Relaxed structures: MnAlO3

In MnAlO3, one Mn atom in 6 was replaced by Zn or Sn. All runs used one cell of 30 atoms, in which the atoms and the lattice relaxed.

MnAlO3 (P-1), spin-polarized, relaxed in r2SCAN:
{"group": "P-1", "cell": {"a": 4.778, "b": 4.908, "c": 5.16, "alpha": 63.86, "beta": 88.83, "gamma": 62.44}, "sites": [["Al", "2i", 0.1495, 0.6994, 0.4566], ["Mn", "2i", 0.3578, 0.2819, 0.0583], ["O", "2i", 0.0894, 0.1461, 0.2826], ["O", "2i", 0.2139, 0.2348, 0.741], ["O", "2i", 0.4471, 0.5022, 0.2532]]}

Zn substituting for Mn in MnAlO3 (P-1), 1 in 6, spin-polarized, relaxed in r2SCAN:
30
Lattice="-2.5754 1.7222 -4.4256 4.7464 -2.5575 -4.5293 -7.1268 -4.3408 0.0189" pbc="T T T"
Zn -2.526 -3.824 -8.421
O -1.575 -2.24 -7.795
O 0.615 -1.162 -7.834
O -4.285 -3.783 -7.633
Al 2.203 -0.961 -6.956
Al -4.942 -2.476 -6.461
Al -0.136 -2.446 -6.543
O -0.835 -3.985 -5.758
O 1.495 -2.217 -5.679
O -3.38 -5.424 -5.624
O -5.727 -3.965 -5.633
O -3.294 -2.255 -5.633
O -1.074 -1.007 -5.61
Mn -7.275 -3.982 -4.651
Mn -2.406 -4.011 -4.729
Mn 2.32 -1.17 -4.265
Mn -2.538 -1.194 -4.219
O -3.888 -4.082 -3.352
O -1.628 -2.91 -3.378
O 0.604 -1.101 -3.395
O -1.571 0.252 -3.338
O -6.442 -2.962 -3.224
O -4.115 -1.222 -3.205
Al -0.035 -2.678 -2.52
Al -4.764 -2.736 -2.345
Al -0.044 0.112 -1.99
O -0.786 -1.393 -1.306
O -3.283 -2.843 -1.172
O -5.507 -4.229 -1.108
Mn -2.389 -1.407 -0.284

Zn substituting for Mn in MnAlO3 (P-1), 1 in 6, spin-polarized, relaxed in PBE:
30
Lattice="-2.6078 1.7571 -4.4845 4.7791 -2.5712 -4.559 -7.1824 -4.3769 0.0196" pbc="T T T"
Zn -2.556 -3.844 -8.483
O -1.598 -2.233 -7.881
O 0.603 -1.146 -7.914
O -4.333 -3.795 -7.698
Al 2.205 -0.952 -7.026
Al -0.153 -2.447 -6.612
Al -4.997 -2.475 -6.53
O -0.869 -3.991 -5.817
O -3.413 -5.451 -5.664
O -5.791 -3.975 -5.69
O -3.335 -2.247 -5.695
O 1.495 -2.214 -5.739
O -1.1 -0.997 -5.665
Mn -2.435 -4.02 -4.766
Mn -7.347 -4 -4.707
Mn -2.572 -1.198 -4.268
Mn 2.332 -1.171 -4.315
O -3.922 -4.114 -3.383
O -1.645 -2.927 -3.408
O 0.621 -1.111 -3.421
O -1.596 0.257 -3.383
O -6.496 -2.983 -3.252
O -4.142 -1.229 -3.237
Al -0.035 -2.692 -2.539
Al -4.805 -2.751 -2.361
Al -0.041 0.121 -2.016
O -0.802 -1.39 -1.326
O -3.306 -2.852 -1.18
O -5.55 -4.259 -1.115
Mn -2.401 -1.401 -0.291

Sn substituting for Mn in MnAlO3 (P-1), 1 in 6, spin-polarized, relaxed in r2SCAN:
30
Lattice="-2.609 1.7557 -4.5124 4.7724 -2.5705 -4.5817 -7.1877 -4.3913 0.0126" pbc="T T T"
Sn -2.674 -3.73 -8.811
O -1.599 -2.304 -7.883
O 0.618 -1.194 -7.887
O -4.323 -3.848 -7.74
Al 2.214 -0.993 -6.978
Al -5.04 -2.453 -6.656
Al -0.1 -2.491 -6.589
O -5.754 -4.002 -5.782
O -0.723 -4.05 -5.802
O -3.516 -5.552 -5.724
O 1.476 -2.259 -5.692
O -3.399 -2.209 -5.739
O -1.112 -1.138 -5.677
Mn -2.616 -3.889 -4.995
Mn -0.153 0.303 -4.817
Mn -2.514 -1.274 -4.255
Mn 2.325 -1.186 -4.267
O -6.551 -2.859 -3.383
O -1.559 0.234 -3.401
O -3.98 -4.125 -3.333
O -1.615 -2.938 -3.346
O -4.126 -1.235 -3.28
O 0.71 -1.168 -3.272
Al -4.865 -2.746 -2.52
Al -0.04 -2.679 -2.466
Al -0.092 0.135 -2.058
O -0.743 -1.37 -1.262
O -5.637 -4.05 -1.22
O -3.299 -2.843 -1.161
Mn -2.303 -1.396 -0.249

Sn substituting for Mn in MnAlO3 (P-1), 1 in 6, spin-polarized, relaxed in PBE:
30
Lattice="-2.6367 1.8005 -4.5824 4.8046 -2.577 -4.6191 -7.2323 -4.4203 0.0268" pbc="T T T"
Sn -2.697 -3.723 -8.906
O -1.625 -2.274 -7.967
O 0.621 -1.165 -7.965
O -4.355 -3.843 -7.812
Al 2.223 -0.962 -7.048
Al -0.109 -2.479 -6.674
Al -5.088 -2.439 -6.726
O -5.811 -3.987 -5.853
O -0.768 -4.038 -5.862
O -3.524 -5.533 -5.763
O -3.426 -2.203 -5.789
O 1.488 -2.245 -5.757
O -1.126 -1.113 -5.738
Mn -2.63 -3.867 -5
Mn -0.151 0.311 -4.868
Mn -2.548 -1.26 -4.308
Mn 2.34 -1.197 -4.315
O -3.998 -4.142 -3.381
O -1.628 -2.966 -3.367
O -6.597 -2.873 -3.429
O -1.577 0.243 -3.441
O -4.154 -1.235 -3.309
O 0.73 -1.177 -3.311
Al -4.9 -2.753 -2.538
Al -0.032 -2.689 -2.48
Al -0.095 0.152 -2.092
O -0.746 -1.364 -1.295
O -5.673 -4.063 -1.242
O -3.33 -2.852 -1.177
Mn -2.314 -1.373 -0.261
